Magnetic moments of Na8VO6 (P1)

The starting structure is that of Na8FeO6 (Cc), with Fe replaced by V.

VASP relaxed the atoms and the lattice in PBE+U, with PBE PAW potentials (O, Na_pv, V_pv), a 520 eV cutoff, Gaussian smearing of 0.05 eV, U = 3.25 eV on V d and 4×4×2 k-points along the computed cell's own vectors. r2SCAN was run once at that geometry, with no U, from the same starting spins. The spins are collinear and spin–orbit coupling is left out, so no moment has an orbital part. An atom's moment is the part within a sphere round it, so the atoms' moments needn't add up to the cell's. In a test, such moments on V to Ni lay typically 0.2 to 0.4 μB from measured ordered moments. In a test, a search of spin orders like the one below ended with antiparallel spins for three in four known antiferromagnets, and with parallel ones for seven in eight ferromagnets.

Computing times, on virtual CPUs of a shared server
Method | k-points | Work | Runs | Total CPU time
PBE+U (VASP) | 4×4×2 | 1 cell of 30 atoms, relaxed | 12 | 12 h
r2SCAN (VASP) | 4×4×2 | 1 cell of 30 atoms, fixed geometry | 1 | 3.4 h
A total includes any relaxation, mostly from another method's geometry, and further runs for band edges, spin states, other properties or references, whose cells and meshes can differ.

The relaxed crystal lies within 0.1 Å of the higher symmetry Cc. In a test of crystals so near a higher symmetry, about one in twenty had stopped over 1 meV per atom short of its minimum. The PBE+U formation energy is against the pure elements, each relaxed by the same method but with no U on V. It includes the fitted corrections of Wang et al. (2021) that the Materials Project uses: −0.687 eV for each O and −1.700 eV for each V. In a test on known compounds, such values lay typically 0.05 eV per atom from measured enthalpies, and over 0.18 in one case of ten. It doesn't show whether the crystal is stable against other compounds.

Net spin moment of the 30-atom cell: PBE+U gives 2.00 μB, r2SCAN gives 2.00 μB
Formation energy: PBE+U gives −1.803 eV/atom
Volume: PBE+U gives 15.05 Å³ per atom

In PBE+U the state given has parallel spins, and a gap at the computed k-points. Its spins started with sizes of 3 μB on V. The crystal was first relaxed from a start with parallel spins, and one other pattern of signs was then tried at that geometry. The first state was taken further. The other had antiparallel spins that cancel, and lay 6 meV per atom of V above it. So small a difference leaves the true order open. While the symmetry was kept, the lowest of these states had partly filled d levels and no gap. So it was relaxed again with no symmetry, which lets the d orbitals fill otherwise. That lowered it by 28 meV per atom, and gave the structure and values here. The orders weren't compared again. Any distortions of under 0.02 Å were then averaged out. The crystal started in the space group Cc and ended in P1. That change may belong to this one state at 0 K, and need not be seen in a sample.

The crystal is triclinic (P1). Its 30-atom cell in POSCAR format:
Na8VO6
1.0
5.543 -3.1895 0.14
5.5417 3.1874 0.1435
-0.2132 0.0071 12.7655
O Na V
12 16 2
Direct
0.278 0.7299 0.0482
0.7304 0.2762 0.5486
0.6634 0.6692 0.778
0.9942 0.0013 0.8559
0.0038 0.9927 0.3559
0.6707 0.6626 0.278
0.0092 0.2676 0.048
0.2681 0.009 0.5476
0.9979 0.7266 0.5452
0.3372 0.3296 0.2781
0.3303 0.3358 0.7781
0.7269 0.9989 0.0452
0.3008 0.7004 0.2306
0.3889 0.6091 0.8752
0.6107 0.3878 0.3753
0.7012 0.2991 0.7308
0.6636 0.669 0.5879
0.6704 0.6629 0.088
0.0051 0.2917 0.2302
0.997 0.3944 0.8756
0.0026 0.6009 0.3752
0.2925 0.0039 0.7301
0.9967 0.7051 0.7292
0.3961 0.9959 0.3756
0.3346 0.335 0.0879
0.3356 0.3342 0.5879
0.6019 0.0009 0.8753
0.7063 0.9963 0.2292
0.9998 0.9998 0.0032
0.0006 0.9988 0.5032

Spin moments in μB, in the same order of atoms:
PBE+U: 0.00 0.00 0.00 0.00 0.00 0.00 0.00 0.00 −0.02 0.00 0.00 −0.02 0.00 0.00 0.00 0.00 0.00 0.00 0.00 0.00 0.00 0.00 0.00 0.00 0.00 0.00 0.00 0.00 0.97 0.97
r2SCAN: 0.00 0.00 0.00 0.01 0.01 0.00 0.00 0.00 −0.01 0.00 0.00 −0.01 0.00 0.00 0.00 0.00 0.00 0.00 0.00 0.00 0.00 0.00 0.00 0.00 0.00 0.00 0.00 0.00 0.94 0.94